Relaxed structures: CoPtNi2Al4

One point defect at a time was put into CoPtNi2Al4: Al vacancy; Pt-on-Ni antisite; Co-on-Pt antisite. The perfect cell has 32 atoms. Its lattice was held, and the atoms relaxed.

CoPtNi2Al4 (I4/mmm), spin-polarized, relaxed in r2SCAN:
{"group": "I4/mmm", "cell": {"a": 5.863, "c": 5.831}, "sites": [["Al", "8f", 0.25, 0.25, 0.25], ["Co", "2a", 0, 0, 0], ["Ni", "4c", 0, 0.5, 0], ["Pt", "2b", 0, 0, 0.5]]}

A neutral Al vacancy in CoPtNi2Al4 (I4/mmm), 32-atom cell, spin-polarized, relaxed in r2SCAN:
{"group": "C2/m", "cell": {"a": 14.309, "b": 8.292, "c": 8.292, "beta": 125.41}, "sites": [["Al", "2a", 0, 0, 0], ["Al", "2b", 0, 0.5, 0], ["Al", "2c", 0, 0, 0.5], ["Al", "4e", 0.25, 0.25, 0], ["Al", "4f", 0.25, 0.25, 0.5], ["Al", "4i", 0.2464, 0.5, 0.2533], ["Al", "4i", 0.2477, 0.5, 0.7502], ["Al", "8j", 0.0009, 0.2522, 0.7474], ["Co", "4i", 0.1247, 0, 0.3722], ["Co", "4i", 0.1263, 0.5, 0.8811], ["Ni", "8j", 0.124, 0.2488, 0.125], ["Ni", "8j", 0.1276, 0.246, 0.6259], ["Pt", "4i", 0.1209, 0.5, 0.3815], ["Pt", "4i", 0.126, 0, 0.8719]]}

A neutral Al vacancy in CoPtNi2Al4 (I4/mmm), 32-atom cell, spin-polarized, relaxed in PBEsol:
{"group": "C2/m", "cell": {"a": 14.172, "b": 8.314, "c": 8.314, "beta": 125.92}, "sites": [["Al", "2a", 0, 0, 0], ["Al", "2b", 0, 0.5, 0], ["Al", "2c", 0, 0, 0.5], ["Al", "4e", 0.25, 0.25, 0], ["Al", "4f", 0.25, 0.25, 0.5], ["Al", "4i", 0.2463, 0.5, 0.7509], ["Al", "4i", 0.2465, 0.5, 0.2555], ["Al", "8j", 0.0014, 0.2525, 0.748], ["Co", "4i", 0.1247, 0, 0.3714], ["Co", "4i", 0.1273, 0.5, 0.8865], ["Ni", "8j", 0.1239, 0.2481, 0.1245], ["Ni", "8j", 0.1271, 0.2466, 0.6252], ["Pt", "4i", 0.1195, 0.5, 0.3831], ["Pt", "4i", 0.126, 0, 0.871]]}

A neutral Pt-on-Ni antisite in CoPtNi2Al4 (I4/mmm), 32-atom cell, spin-polarized, relaxed in r2SCAN:
{"group": "Fmmm", "cell": {"a": 11.662, "b": 11.726, "c": 11.726}, "sites": [["Al", "32p", 0.1248, 0.1242, 0.1247], ["Al", "32p", 0.1274, 0.1288, 0.3721], ["Co", "8e", 0.25, 0.25, 0], ["Co", "8i", 0, 0, 0.2494], ["Ni", "4a", 0, 0, 0], ["Ni", "8c", 0, 0.25, 0.25], ["Ni", "8f", 0.25, 0.25, 0.25], ["Ni", "8g", 0.2498, 0, 0.5], ["Pt", "4b", 0, 0, 0.5], ["Pt", "8d", 0.25, 0, 0.25], ["Pt", "8h", 0, 0.2485, 0]]}

A neutral Pt-on-Ni antisite in CoPtNi2Al4 (I4/mmm), 32-atom cell, spin-polarized, relaxed in PBEsol:
{"group": "Fmmm", "cell": {"a": 11.477, "b": 11.758, "c": 11.758}, "sites": [["Al", "32p", 0.1246, 0.1241, 0.1247], ["Al", "32p", 0.1279, 0.1293, 0.3722], ["Co", "8e", 0.25, 0.25, 0], ["Co", "8i", 0, 0, 0.2514], ["Ni", "4a", 0, 0, 0], ["Ni", "8c", 0, 0.25, 0.25], ["Ni", "8f", 0.25, 0.25, 0.25], ["Ni", "8g", 0.2493, 0, 0.5], ["Pt", "4b", 0, 0, 0.5], ["Pt", "8d", 0.25, 0, 0.25], ["Pt", "8h", 0, 0.249, 0]]}

A neutral Co-on-Pt antisite in CoPtNi2Al4 (I4/mmm), 32-atom cell, spin-polarized, relaxed in r2SCAN:
{"group": "I4/mmm", "cell": {"a": 8.292, "c": 11.662}, "sites": [["Al", "16n", 0, 0.2431, 0.3776], ["Al", "16n", 0, 0.2509, 0.1257], ["Co", "2b", 0, 0, 0.5], ["Co", "4c", 0, 0.5, 0], ["Co", "4e", 0, 0, 0.249], ["Ni", "8f", 0.25, 0.25, 0.25], ["Ni", "8h", 0.2487, 0.2487, 0.5], ["Pt", "2a", 0, 0, 0], ["Pt", "4d", 0, 0.5, 0.25]]}

A neutral Co-on-Pt antisite in CoPtNi2Al4 (I4/mmm), 32-atom cell, spin-polarized, relaxed in PBEsol:
{"group": "I4/mmm", "cell": {"a": 8.314, "c": 11.477}, "sites": [["Al", "16n", 0, 0.2422, 0.3781], ["Al", "16n", 0, 0.2511, 0.1252], ["Co", "2b", 0, 0, 0.5], ["Co", "4c", 0, 0.5, 0], ["Co", "4e", 0, 0, 0.2488], ["Ni", "8f", 0.25, 0.25, 0.25], ["Ni", "8h", 0.248, 0.248, 0.5], ["Pt", "2a", 0, 0, 0], ["Pt", "4d", 0, 0.5, 0.25]]}
